Crystal record: SrRuIrGa2 (I-4m2)

SrRuIrGa2 was built from LaRuIrGa2 (I-4m2) by replacing La by Sr.

Method
We optimised the atoms and lattice with plane-wave r2SCAN in our DFT code, keeping the symmetry. For comparison we relaxed it with the hybrid HSE06 (our DFT code).

Computing times, on virtual CPUs of a shared AMD EPYC server
Method | k-points | One run
r2SCAN (our DFT code) | 9×9×9 | 57 s on 1 CPU
r2SCAN+SOC (our DFT code) | 9×9×9 | 2.2 min on 1 CPU
HSE06 (our DFT code) | 7×7×7 | 56 s on 4 CPUs
PBEsol+DMFT (w2dynamics) | 10×10×10 | not given
One run is the wall time to compute the 5-atom cell from scratch, at fixed geometry with those k-points, plus any analysis of its bands, orbitals and charges, which differs between methods. DMFT's k-points and times are for primitive cells, which can have fewer atoms, and one run covers its bands and all the iterations of its loop.

The plasma energy is the unscreened one, from the bands' slopes on the Fermi surface, which was sampled on a fine grid of its own, and not on the k-mesh. It is not the plasmon's energy, which is shifted by transitions between bands. Among metals that have been measured, Drude fits to optical data mostly come within 10% of such values for simple and noble metals. They are up to about 40% lower for transition metals and their compounds, and lower still for strongly correlated ones. The mean over directions is a root mean square, and can be far from the value in any one direction: here the values in the basal plane and along c differ by a factor of up to 1.7. Spin-orbit coupling can matter with Ir: in tests on metals with 5d elements, it lowered the plasma energy by 5% typically and 17% at most. The product ρλ of resistivity and mean free path follows from the Fermi surface alone, which was sampled on a fine grid of its own, and not on the k-mesh. It assumes one mean free path λ for all electrons, and gives neither ρ nor λ by itself. The smaller it is, the less resistivity a thin film's or wire's surfaces add. As a guide to real films it is rough: among metals that have been measured, fits to resistivity against thickness match it for some, and are larger for most, at times tenfold. The mean over directions is a harmonic one, and can be far from the value in any one direction: here the values in the basal plane and along c differ by a factor of up to 2.6. Spin-orbit coupling can matter with Ir: in tests on W and Pt, it raised ρλ by 10 to 25%. HSE06 tends to make a metal's bands too wide and its moments too large, so a GGA is often nearer to measurement.

Structure
data_SrRuIrGa2
_symmetry_space_group_name_H-M 'I-4m2'
_symmetry_Int_Tables_number 119
_cell_length_a 4.292
_cell_length_b 4.292
_cell_length_c 10.416
_cell_angle_alpha 90
_cell_angle_beta 90
_cell_angle_gamma 90
loop_
_atom_site_label
_atom_site_fract_x
_atom_site_fract_y
_atom_site_fract_z
Ga1 0 0 0.3676
Ru1 0.5 0 0.25
Sr1 0 0 0
Ir1 0 0.5 0.25

Stability
At 0 K, PBEsol in our DFT code finds an imaginary vibration in a supercell of 135 atoms, which may only come from too few k-points.

Properties
Method | Formation energy (eV/atom) | Volume per atom (Å³) | Drude plasma energy (mean over directions), in eV | Resistivity times mean free path, ρλ (mean over directions), in 10⁻¹⁶ Ω m²
r2SCAN | −0.454 | 19.18 | 3.69 | 16.1
HSE06 | −0.450 | 19.56 | n/a | n/a

It has no band gap in r2SCAN, and the states at the Fermi level are mainly Ru d and Ir d. It has none in HSE06 either. SOGGA in the program VASP disagrees on the formation energy, giving −0.319 eV/atom. Dynamical mean-field theory (PBEsol+DMFT in w2dynamics; U = 4.7 eV and J = 0.62 eV on Ru d) describes the paramagnet at 600 K. Such results depend on U and J. The paramagnet is a Fermi liquid. It has a mass enhancement of 1.2 and no large unscreened d moment.